Trigonal Ta4MoSi3C8 from first principles

The starting structure is that of SiC (P6_3mc), with 1/2 of the Si replaced by Ta and 1/8 of the Si replaced by Mo in one ordered arrangement.

Method
VASP relaxed the cell in PBEsol, with PBE PAW potentials (C, Si, Mo_sv, Ta_pv), a 520 eV cutoff, Gaussian smearing of 0.1 eV. That geometry also served for the hybrid HSE06 (VASP). A copy was also relaxed with the machine-learned potential PET-OMat-S.

Computing times, on virtual CPUs of a shared Intel Xeon server
Method | k-points | One run
PBEsol (VASP) | 11×11×2 | not given
r2SCAN (VASP) | 11×11×2 | not given
mBEEF (VASP) | 11×11×2 | not given
HSE06 (VASP) | 10×10×2 | not given
PET-OMat-S | n/a | under 1 s on 1 CPU
PBEsol+DMFT (w2dynamics) | 12×12×2 | 12 min on 8 CPUs
One run is the wall time to compute the 16-atom cell from scratch, at fixed geometry with those k-points, plus any analysis of its bands, orbitals and charges, which differs between methods. HSE06 (VASP) takes its exact exchange from every second k-point along each axis. DMFT's k-points and times are for primitive cells, which can have fewer atoms, and one run covers its bands and all the iterations of its loop.

The formation energy's elemental references include diamond-cubic C. HSE06 tends to make a metal's bands too wide and its moments too large, so a GGA is often nearer to measurement. The density of states is a broadened average over interpolated bands, and can be 20% or more from the value at the Fermi level itself.

Structure
The crystal is trigonal (P3m1). Its primitive cell in POSCAR format:
Ta4MoSi3C8
1.0
3.2071 0 0
-1.6035 2.7774 0
0 0 22.3325
C Si Mo Ta
8 3 1 4
Direct
0 0 0.3646
0.6667 0.3333 0.1187
0.3333 0.6667 0.2535
0.3333 0.6667 0.0069
0 0 0.8747
0.6667 0.3333 0.63
0.3333 0.6667 0.7634
0.3333 0.6667 0.4981
0.3333 0.6667 0.3403
0.3333 0.6667 0.0935
0.3333 0.6667 0.8495
0 0 0.9689
0 0 0.4617
0.6667 0.3333 0.2146
0.6667 0.3333 0.7218
0.3333 0.6667 0.592

Properties
Formation energy (eV/atom): PBEsol gives 0.140, PET-OMat-S gives 0.112
Volume per atom (Å³): PBEsol gives 12.43, PET-OMat-S gives 12.69
Bulk modulus (GPa): PET-OMat-S gives 192
Density of states within 0.4 eV of E_F (states/eV per atom): PBEsol gives 0.42, HSE06 gives 0.31

It has no band gap in PBEsol, and the states at the Fermi level are mainly Ta d and Mo d. It has none in HSE06 either. Dynamical mean-field theory (PBEsol+DMFT in w2dynamics; U = 3.2 eV and J = 0.53 eV on Mo d) describes the paramagnet at 600 K. Such results depend on U and J. The paramagnet is a Fermi liquid. It has a mass enhancement of 1.1 and no large unscreened d moment.

Stability
At 0 K, PET-OMat-S finds no imaginary vibration in a supercell of 64 atoms. In PBEsol it is unstable against its elements.